Relaxed structures: TaW3Mo4

In TaW3Mo4, every W atom was replaced by Ti or Nb. Each began in the structure of TaW3Mo4, and the atoms and the lattice relaxed within its symmetry.

TaW3Mo4 (Pmm2), relaxed in PBEsol (our DFT code):
{"group": "Pmm2", "cell": {"a": 5.006, "b": 5.051, "c": 5.058}, "sites": [["Mo", "1a", 0, 0, 0.0057], ["Mo", "1d", 0.5, 0.5, 0.4952], ["Mo", "2e", 0.2505, 0, 0.5032], ["Ta", "1b", 0, 0.5, 0.7493], ["W", "1b", 0, 0.5, 0.2486], ["W", "2h", 0.5, 0.2501, 0.9974]]}

TaW3Mo4 (Pmm2), relaxed in vdW-DF2 (VASP):
{"group": "Pmm2", "cell": {"a": 5.153, "b": 5.2, "c": 5.214}, "sites": [["Mo", "1a", 0, 0, 0.0058], ["Mo", "1d", 0.5, 0.5, 0.4952], ["Mo", "2e", 0.2503, 0, 0.5036], ["Ta", "1b", 0, 0.5, 0.7494], ["W", "1b", 0, 0.5, 0.2484], ["W", "2h", 0.5, 0.2504, 0.9971]]}

TaW3Mo4 (Pmm2), relaxed in r2SCAN+D3(BJ)-ATM (our DFT code):
{"group": "Pmm2", "cell": {"a": 5.022, "b": 5.067, "c": 5.077}, "sites": [["Mo", "1a", 0, 0, 0.0057], ["Mo", "1d", 0.5, 0.5, 0.4952], ["Mo", "2e", 0.2504, 0, 0.5033], ["Ta", "1b", 0, 0.5, 0.7494], ["W", "1b", 0, 0.5, 0.2484], ["W", "2h", 0.5, 0.2503, 0.9973]]}

TaW3Mo4 (Pmm2), relaxed in HSE06 (our DFT code):
{"group": "Pmm2", "cell": {"a": 5.01, "b": 5.064, "c": 5.073}, "sites": [["Mo", "1a", 0, 0, 0.0056], ["Mo", "1d", 0.5, 0.5, 0.4953], ["Mo", "2e", 0.2504, 0, 0.5037], ["Ta", "1b", 0, 0.5, 0.7492], ["W", "1b", 0, 0.5, 0.2482], ["W", "2h", 0.5, 0.2503, 0.9972]]}

TaW3Mo4 (Pmm2), relaxed in HSEsol (our DFT code):
{"group": "Pmm2", "cell": {"a": 4.982, "b": 5.034, "c": 5.042}, "sites": [["Mo", "1a", 0, 0, 0.0057], ["Mo", "1d", 0.5, 0.5, 0.4952], ["Mo", "2e", 0.2504, 0, 0.5037], ["Ta", "1b", 0, 0.5, 0.7491], ["W", "1b", 0, 0.5, 0.2482], ["W", "2h", 0.5, 0.2502, 0.9971]]}

TaTi3Mo4 (Pmm2), relaxed in PBEsol (our DFT code):
{"group": "Pmm2", "cell": {"a": 4.893, "b": 5.082, "c": 5.16}, "sites": [["Mo", "1a", 0, 0, 0.0062], ["Mo", "1d", 0.5, 0.5, 0.4968], ["Mo", "2e", 0.2505, 0, 0.5027], ["Ta", "1b", 0, 0.5, 0.749], ["Ti", "1b", 0, 0.5, 0.2485], ["Ti", "2h", 0.5, 0.2498, 0.9971]]}

TaTi3Mo4 (Pmm2), relaxed in HSE06 (our DFT code):
{"group": "Pmm2", "cell": {"a": 4.806, "b": 5.181, "c": 5.232}, "sites": [["Mo", "1a", 0, 0, 0.0073], ["Mo", "1d", 0.5, 0.5, 0.4966], ["Mo", "2e", 0.2505, 0, 0.5026], ["Ta", "1b", 0, 0.5, 0.7502], ["Ti", "1b", 0, 0.5, 0.2466], ["Ti", "2h", 0.5, 0.2506, 0.9971]]}

TaTi3Mo4 (Pmm2), relaxed in HSEsol (our DFT code):
{"group": "Pmm2", "cell": {"a": 4.779, "b": 5.142, "c": 5.19}, "sites": [["Mo", "1a", 0, 0, 0.0071], ["Mo", "1d", 0.5, 0.5, 0.4965], ["Mo", "2e", 0.2504, 0, 0.5024], ["Ta", "1b", 0, 0.5, 0.7502], ["Ti", "1b", 0, 0.5, 0.2466], ["Ti", "2h", 0.5, 0.2504, 0.9973]]}

TaNb3Mo4 (Pmm2), relaxed in PBEsol (our DFT code):
{"group": "Pmm2", "cell": {"a": 5.078, "b": 5.086, "c": 5.16}, "sites": [["Mo", "1a", 0, 0, 0.0004], ["Mo", "1d", 0.5, 0.5, 0.4999], ["Mo", "2e", 0.2501, 0, 0.5011], ["Nb", "1b", 0, 0.5, 0.2513], ["Nb", "2h", 0.5, 0.2477, 0.9994], ["Ta", "1b", 0, 0.5, 0.7474]]}

TaNb3Mo4 (Pmm2), relaxed in vdW-DF2 (VASP):
{"group": "Pmm2", "cell": {"a": 5.218, "b": 5.256, "c": 5.322}, "sites": [["Mo", "1a", 0, 0, 0.0001], ["Mo", "1d", 0.5, 0.5, 0.5], ["Mo", "2e", 0.2502, 0, 0.5009], ["Nb", "1b", 0, 0.5, 0.2509], ["Nb", "2h", 0.5, 0.2483, 0.9994], ["Ta", "1b", 0, 0.5, 0.7483]]}

TaNb3Mo4 (Pmm2), relaxed in r2SCAN+D3(BJ)-ATM (our DFT code):
{"group": "Pmm2", "cell": {"a": 5.099, "b": 5.108, "c": 5.19}, "sites": [["Mo", "1a", 0, 0, 0.0003], ["Mo", "1d", 0.5, 0.5, 0.5], ["Mo", "2e", 0.2502, 0, 0.501], ["Nb", "1b", 0, 0.5, 0.2515], ["Nb", "2h", 0.5, 0.2475, 0.9993], ["Ta", "1b", 0, 0.5, 0.7476]]}

TaNb3Mo4 (Pmm2), relaxed in HSE06 (our DFT code):
{"group": "Pmm2", "cell": {"a": 5.097, "b": 5.1, "c": 5.177}, "sites": [["Mo", "1a", 0, 0, 0.9994], ["Mo", "1d", 0.5, 0.5, 0.5001], ["Mo", "2g", 0, 0.2509, 0.4993], ["Nb", "1c", 0.5, 0, 0.7483], ["Nb", "2f", 0.2472, 0.5, 0.0005], ["Ta", "1c", 0.5, 0, 0.2526]]}

TaNb3Mo4 (Pmm2), relaxed in HSEsol (our DFT code):
{"group": "Pmm2", "cell": {"a": 5.066, "b": 5.071, "c": 5.14}, "sites": [["Mo", "1a", 0, 0, 0.9994], ["Mo", "1d", 0.5, 0.5, 0.5001], ["Mo", "2g", 0, 0.2507, 0.4992], ["Nb", "1c", 0.5, 0, 0.7481], ["Nb", "2f", 0.247, 0.5, 0.0005], ["Ta", "1c", 0.5, 0, 0.2528]]}

TaTi3Mo4 (Pmm2), held on the lattice of TaW3Mo4, relaxed in r2SCAN (our DFT code):
{"group": "Pmm2", "cell": {"a": 5.032, "b": 5.078, "c": 5.088}, "sites": [["Mo", "1a", 0, 0, 0.009], ["Mo", "1d", 0.5, 0.5, 0.4957], ["Mo", "2e", 0.2507, 0, 0.5039], ["Ta", "1b", 0, 0.5, 0.7484], ["Ti", "1b", 0, 0.5, 0.249], ["Ti", "2h", 0.5, 0.2491, 0.995]]}

TaTi3Mo4 (Pmm2), held on the lattice of TaW3Mo4, relaxed in PBEsol (our DFT code):
{"group": "Pmm2", "cell": {"a": 5.006, "b": 5.051, "c": 5.058}, "sites": [["Mo", "1a", 0, 0, 0.007], ["Mo", "1d", 0.5, 0.5, 0.4968], ["Mo", "2e", 0.2506, 0, 0.5029], ["Ta", "1b", 0, 0.5, 0.7481], ["Ti", "1b", 0, 0.5, 0.2496], ["Ti", "2h", 0.5, 0.2485, 0.9964]]}

TaTi3Mo4 (Pmm2), held on the lattice of TaW3Mo4, relaxed in HSE06 (our DFT code):
{"group": "Pmm2", "cell": {"a": 5.01, "b": 5.063, "c": 5.072}, "sites": [["Mo", "1a", 0, 0, 0.0123], ["Mo", "1d", 0.5, 0.5, 0.4939], ["Mo", "2e", 0.2507, 0, 0.5052], ["Ta", "1b", 0, 0.5, 0.7487], ["Ti", "1b", 0, 0.5, 0.248], ["Ti", "2h", 0.5, 0.2502, 0.9933]]}

TaTi3Mo4 (Pmm2), held on the lattice of TaW3Mo4, relaxed in HSEsol (our DFT code):
{"group": "Pmm2", "cell": {"a": 4.982, "b": 5.034, "c": 5.042}, "sites": [["Mo", "1a", 0, 0, 0.0119], ["Mo", "1d", 0.5, 0.5, 0.494], ["Mo", "2e", 0.2507, 0, 0.5049], ["Ta", "1b", 0, 0.5, 0.7487], ["Ti", "1b", 0, 0.5, 0.2483], ["Ti", "2h", 0.5, 0.2499, 0.9936]]}
